Relaxed structures: C

The crystal structure of C was changed from diamond to C2/m, P63/mmc or lonsdaleite. The composition was held, and the atoms and the lattice relaxed within each structure's symmetry.

C (Fd-3m), relaxed in r2SCAN+rVV10 (VASP):
{"group": "Fd-3m", "origin": 2, "cell": {"a": 3.561}, "sites": [["C", "8a", 0.125, 0.125, 0.125]]}

C (P63/mmc), started as P63/mmc, relaxed in LDA (Quantum ESPRESSO):
{"group": "P6_3/mmc", "cell": {"a": 2.444, "c": 6.623}, "sites": [["C", "2b", 0, 0, 0.25], ["C", "2c", "1/3", "2/3", 0.25]]}

C (P63/mmc), started as lonsdaleite, relaxed in r2SCAN+rVV10 (VASP):
{"group": "P6_3/mmc", "cell": {"a": 2.504, "c": 4.17}, "sites": [["C", "4f", "1/3", "2/3", 0.0628]]}
